Relaxed structures: CoCuAl4O8

In CoCuAl4O8, every Cu atom was replaced by Mn, Zn or Cd. Each began in the structure of CoCuAl4O8, and the atoms and the lattice relaxed within its symmetry.

CoCuAl4O8 (F-43m), spin-polarized, relaxed in r2SCAN:
{"group": "F-43m", "cell": {"a": 8.082}, "sites": [["Al", "16e", 0.1255, 0.1255, 0.8745], ["Co", "4c", 0.25, 0.25, 0.25], ["Cu", "4b", 0, 0, 0.5], ["O", "16e", 0.111, 0.111, 0.111], ["O", "16e", 0.1397, 0.1397, 0.6397]]}

CoCuAl4O8 (F-43m), spin-polarized, relaxed in r2SCAN+rVV10:
{"group": "F-43m", "cell": {"a": 8.065}, "sites": [["Al", "16e", 0.1255, 0.1255, 0.8745], ["Co", "4c", 0.25, 0.25, 0.25], ["Cu", "4b", 0, 0, 0.5], ["O", "16e", 0.1111, 0.1111, 0.1111], ["O", "16e", 0.1396, 0.1396, 0.6396]]}

MnCoAl4O8 (F-43m), spin-polarized, not the ground state, relaxed in PBEsol:
{"group": "F-43m", "cell": {"a": 8.139}, "sites": [["Al", "16e", 0.1253, 0.1253, 0.8747], ["Co", "4c", 0.25, 0.25, 0.25], ["Mn", "4b", 0, 0, 0.5], ["O", "16e", 0.111, 0.111, 0.111], ["O", "16e", 0.1406, 0.1406, 0.6406]]}

MnCoAl4O8 (F-43m), spin-polarized, not the ground state, relaxed in r2SCAN+rVV10:
{"group": "F-43m", "cell": {"a": 8.129}, "sites": [["Al", "16e", 0.1253, 0.1253, 0.8747], ["Co", "4c", 0.25, 0.25, 0.25], ["Mn", "4b", 0, 0, 0.5], ["O", "16e", 0.1105, 0.1105, 0.1105], ["O", "16e", 0.1411, 0.1411, 0.6411]]}

ZnCoAl4O8 (F-43m), spin-polarized, relaxed in PBEsol:
{"group": "F-43m", "cell": {"a": 8.089}, "sites": [["Al", "16e", 0.1251, 0.1251, 0.8749], ["Co", "4c", 0.25, 0.25, 0.25], ["O", "16e", 0.1111, 0.1111, 0.1111], ["O", "16e", 0.1389, 0.1389, 0.6389], ["Zn", "4b", 0, 0, 0.5]]}

ZnCoAl4O8 (F-43m), spin-polarized, relaxed in r2SCAN+rVV10:
{"group": "F-43m", "cell": {"a": 8.07}, "sites": [["Al", "16e", 0.125, 0.125, 0.875], ["Co", "4c", 0.25, 0.25, 0.25], ["O", "16e", 0.1107, 0.1107, 0.1107], ["O", "16e", 0.1391, 0.1391, 0.6391], ["Zn", "4b", 0, 0, 0.5]]}

CdCoAl4O8 (F-43m), spin-polarized, relaxed in PBEsol:
{"group": "F-43m", "cell": {"a": 8.242}, "sites": [["Al", "16e", 0.1256, 0.1256, 0.8744], ["Cd", "4b", 0, 0, 0.5], ["Co", "4c", 0.25, 0.25, 0.25], ["O", "16e", 0.1107, 0.1107, 0.1107], ["O", "16e", 0.1447, 0.1447, 0.6447]]}

CdCoAl4O8 (F-43m), spin-polarized, relaxed in r2SCAN+rVV10:
{"group": "F-43m", "cell": {"a": 8.225}, "sites": [["Al", "16e", 0.1256, 0.1256, 0.8744], ["Cd", "4b", 0, 0, 0.5], ["Co", "4c", 0.25, 0.25, 0.25], ["O", "16e", 0.1103, 0.1103, 0.1103], ["O", "16e", 0.1449, 0.1449, 0.6449]]}

CdCoAl4O8 (F-43m), held on the lattice of CoCuAl4O8, spin-polarized, relaxed in r2SCAN:
{"group": "F-43m", "cell": {"a": 8.082}, "sites": [["Al", "16e", 0.1254, 0.1254, 0.8746], ["Cd", "4b", 0, 0, 0.5], ["Co", "4c", 0.25, 0.25, 0.25], ["O", "16e", 0.1107, 0.1107, 0.1107], ["O", "16e", 0.1447, 0.1447, 0.6447]]}

CdCoAl4O8 (F-43m), held on the lattice of CoCuAl4O8, spin-polarized, relaxed in PBEsol:
{"group": "F-43m", "cell": {"a": 8.082}, "sites": [["Al", "16e", 0.1254, 0.1254, 0.8746], ["Cd", "4b", 0, 0, 0.5], ["Co", "4c", 0.25, 0.25, 0.25], ["O", "16e", 0.1112, 0.1112, 0.1112], ["O", "16e", 0.1444, 0.1444, 0.6444]]}

CdCoAl4O8 (F-43m), held on the lattice of CoCuAl4O8, spin-polarized, relaxed in r2SCAN+rVV10:
{"group": "F-43m", "cell": {"a": 8.065}, "sites": [["Al", "16e", 0.1254, 0.1254, 0.8746], ["Cd", "4b", 0, 0, 0.5], ["Co", "4c", 0.25, 0.25, 0.25], ["O", "16e", 0.1108, 0.1108, 0.1108], ["O", "16e", 0.1446, 0.1446, 0.6446]]}
